Relaxed structures: HfNbAg

Films of HfNbAg with (100) faces were cut to different thicknesses. Each has the bulk's composition, and bare surfaces. The in-plane lattice was held at the bulk's, and all atoms relaxed.

The (100) surface of HfNbAg (P4/nmm), 5.1 Å film, relaxed in r2SCAN:
9
Lattice="3.4104 0 0 0 9.7173 0 0 0 16.3809" pbc="T T F"
Ag 1.705 8.956 6.433
Hf 1.705 2.433 6.625
Nb 1.705 5.615 6.737
Ag 0 0.681 8.19
Nb 0 4.051 8.19
Hf 0 7.381 8.19
Nb 1.705 5.615 9.644
Hf 1.705 2.433 9.756
Ag 1.705 8.956 9.948

The (100) surface of HfNbAg (P4/nmm), 5.1 Å film, relaxed in PBEsol:
9
Lattice="3.3809 0 0 0 9.6217 0 0 0 16.3809" pbc="T T F"
Ag 1.69 8.862 6.456
Hf 1.69 2.409 6.627
Nb 1.69 5.562 6.738
Ag 0 0.683 8.19
Nb 0 4.011 8.19
Hf 0 7.306 8.19
Nb 1.69 5.562 9.643
Hf 1.69 2.409 9.754
Ag 1.69 8.862 9.925

The (100) surface of HfNbAg (P4/nmm), 6.8 Å film, relaxed in r2SCAN:
12
Lattice="3.4104 0 0 0 9.7173 0 0 0 18.0714" pbc="T T F"
Ag 1.705 8.995 6.404
Hf 1.705 2.514 6.64
Nb 1.705 5.576 6.626
Ag 0 0.734 8.106
Hf 0 7.38 8.11
Nb 0 4.101 8.224
Nb 1.705 5.617 9.847
Hf 1.705 2.337 9.961
Ag 1.705 8.983 9.965
Nb 0 4.141 11.445
Hf 0 7.203 11.432
Ag 0 0.722 11.667

The (100) surface of HfNbAg (P4/nmm), 6.8 Å film, relaxed in PBEsol:
12
Lattice="3.3809 0 0 0 9.6217 0 0 0 18.0714" pbc="T T F"
Ag 1.69 8.913 6.427
Hf 1.69 2.503 6.648
Nb 1.69 5.528 6.644
Ag 0 0.732 8.12
Hf 0 7.315 8.118
Nb 0 4.061 8.236
Nb 1.69 5.56 9.835
Hf 1.69 2.307 9.953
Ag 1.69 8.889 9.951
Nb 0 4.094 11.427
Hf 0 7.119 11.423
Ag 0 0.709 11.645
